Relaxed structures: CdHgSTe

In CdHgSTe, every Cd atom was replaced by Zn, Sn or Pb. Each began in the structure of CdHgSTe, and the atoms and the lattice relaxed within its symmetry.

ZnHgSTe (R3m), held on the lattice of CdHgSTe, relaxed in PBEsol (VASP):
{"group": "R3m", "cell": {"a": 4.374, "c": 21.476}, "sites": [["Hg", "3a", 0, 0, 0.0056], ["S", "3a", 0, 0, 0.3818], ["Te", "3a", 0, 0, 0.8707], ["Zn", "3a", 0, 0, 0.4919]]}
